Monoclinic V2TaTiC4 from first principles

V2TaTiC4 was derived from VTaC2 (R-3m; itself made from TaC by substitution) by making a 2 + 2 superlattice of Ta and Ti (11-20) planes ({110} on the underlying cubic axes).

The geometry is from PBE (420 eV cutoff) under symmetry constraints. Values from the machine-learned potential SevenNet-l3i5 follow a separate relaxation.

Computing times, on virtual CPUs of a shared Intel Xeon (Granite Rapids) server
Method | k-points | One run
PBE | 7×6×5 | 2.2 min on 1 CPU
SevenNet-l3i5 | n/a | 1.2 s on 1 CPU
One run is the wall time to compute the 16-atom cell from scratch, at fixed geometry with those k-points, plus any analysis of its bands, orbitals and charges, which differs between methods.

The density of states is a broadened average over interpolated bands, and can be 20% or more from the value at the Fermi level itself. The formation energy's elemental references include diamond-cubic C. A review of the runs doubts the density of states, as the average over energy may be far from the value at the Fermi level itself, and can even change the other way.

Monoclinic, P2/c (No. 13), with a = 5.243 Å, b = 6.070 Å, c = 5.254 Å, β = 109.5°
C 4g (0.260, 0.377, 0.005), 4g (0.262, 0.127, 0.502)
V 2f (1/2, 0.621, 1/4), 2f (1/2, 0.129, 1/4)
Ti 2e (0, 0.377, 1/4)
Ta 2e (0, 0.128, 3/4)

Method | Formation energy (eV/atom) | Volume per atom (Å³) | Bulk modulus (GPa) | Density of states within 0.4 eV of E_F (states/eV per atom)
PBE | −0.646 | 9.85 | n/a | 0.43
SevenNet-l3i5 | −0.628 | 9.89 | 287 | n/a

It has no band gap in PBE, and the states at the Fermi level are mainly V d.

At 0 K, PBE finds no imaginary vibration at the zone centre.